Relaxed structures: MgSnO3

Films of MgSnO3 with (0001) faces were cut to different thicknesses. Each has the bulk's composition, and bare surfaces. The in-plane lattice was held at the bulk's, and all atoms relaxed.

The (0001) surface of MgSnO3 (R-3), 4.8 Å film, relaxed in PBE (Quantum ESPRESSO):
10
Lattice="5.3296 0 0 -2.6648 4.6156 0 0 0 17.0918" pbc="T T F"
Mg 2.665 1.539 6.975
O 0.788 1.539 7.384
O -1.726 3.164 7.384
O 0.939 4.529 7.384
Sn 0 0 8.546
Sn 0 3.077 8.546
O -0.788 1.539 9.708
O 1.726 3.164 9.708
O -0.939 4.529 9.708
Mg 2.665 1.539 10.117

The (0001) surface of MgSnO3 (R-3), 9.5 Å film, relaxed in PBE (Quantum ESPRESSO):
20
Lattice="5.3296 0 0 -2.6648 4.6156 0 0 0 21.85" pbc="T T F"
Mg 2.665 1.539 7.1
O 0.769 1.61 7.352
O -1.655 3.145 7.352
O 0.886 4.477 7.352
Sn 0 0 8.322
Sn 0 3.077 8.66
O -0.799 1.432 9.69
O 1.824 3.208 9.69
O -1.025 4.591 9.69
Mg 2.665 1.539 10.601
Mg 0 0 11.249
O 3.463 0.106 12.16
O 1.025 1.563 12.16
O 3.506 2.946 12.16
Sn 0 3.077 13.19
Sn 2.665 1.539 13.528
O -0.886 1.677 14.498
O 1.655 3.009 14.498
O -0.769 4.544 14.498
Mg 0 0 14.75

The (0001) surface of MgSnO3 (R-3), 14.3 Å film, relaxed in PBE (Quantum ESPRESSO):
30
Lattice="5.3296 0 0 -2.6648 4.6156 0 0 0 26.6082" pbc="T T F"
Mg 2.665 1.539 7.094
O 0.77 1.606 7.352
O -1.659 3.146 7.352
O 0.889 4.48 7.352
Sn 0 0 8.332
Sn 0 3.077 8.65
O -0.792 1.438 9.694
O 1.815 3.211 9.694
O -1.024 4.582 9.694
Mg 2.665 1.539 10.609
Mg 0 0 11.271
O 3.449 0.147 12.134
O 1.068 1.555 12.134
O 3.477 2.914 12.134
Sn 0 3.077 13.013
Sn 2.665 1.539 13.595
O -0.813 1.702 14.474
O 1.597 3.061 14.474
O -0.785 4.468 14.474
Mg 0 0 15.338
Mg 0 3.077 15.999
O 3.689 0.033 16.914
O 0.849 1.405 16.914
O 3.457 3.178 16.914
Sn 2.665 1.539 17.958
Sn 0 0 18.276
O 1.775 0.136 19.257
O 4.324 1.47 19.257
O 1.895 3.01 19.257
Mg 0 3.077 19.514

The (0001) surface of MgSnO3 (R-3), 19.0 Å film, relaxed in PBE (Quantum ESPRESSO):
40
Lattice="5.3296 0 0 -2.6648 4.6156 0 0 0 31.3664" pbc="T T F"
Mg 2.665 1.539 7.099
O 0.77 1.606 7.355
O -1.659 3.146 7.355
O 0.889 4.479 7.355
Sn 0 0 8.335
Sn 0 3.077 8.654
O -0.792 1.437 9.697
O 1.816 3.211 9.697
O -1.024 4.583 9.697
Mg 2.665 1.539 10.608
Mg 0 0 11.273
O 3.449 0.145 12.135
O 1.065 1.556 12.135
O 3.48 2.915 12.135
Sn 0 3.077 13.023
Sn 2.665 1.539 13.587
O -0.82 1.705 14.48
O 1.598 3.053 14.48
O -0.778 4.473 14.48
Mg 0 0 15.349
Mg 0 3.077 16.017
O 3.732 0.024 16.887
O 0.82 1.372 16.887
O 3.443 3.22 16.887
Sn 2.665 1.539 17.779
Sn 0 0 18.343
O 1.85 0.162 19.232
O 4.264 1.521 19.232
O 1.88 2.932 19.232
Mg 0 3.077 20.093
Mg 2.665 1.539 20.758
O 0.792 1.64 21.669
O -1.641 3.11 21.669
O 0.849 4.482 21.669
Sn 0 0 22.712
Sn 0 3.077 23.031
O -0.77 1.471 24.011
O 1.776 3.213 24.011
O -1.006 4.547 24.011
Mg 2.665 1.539 24.268
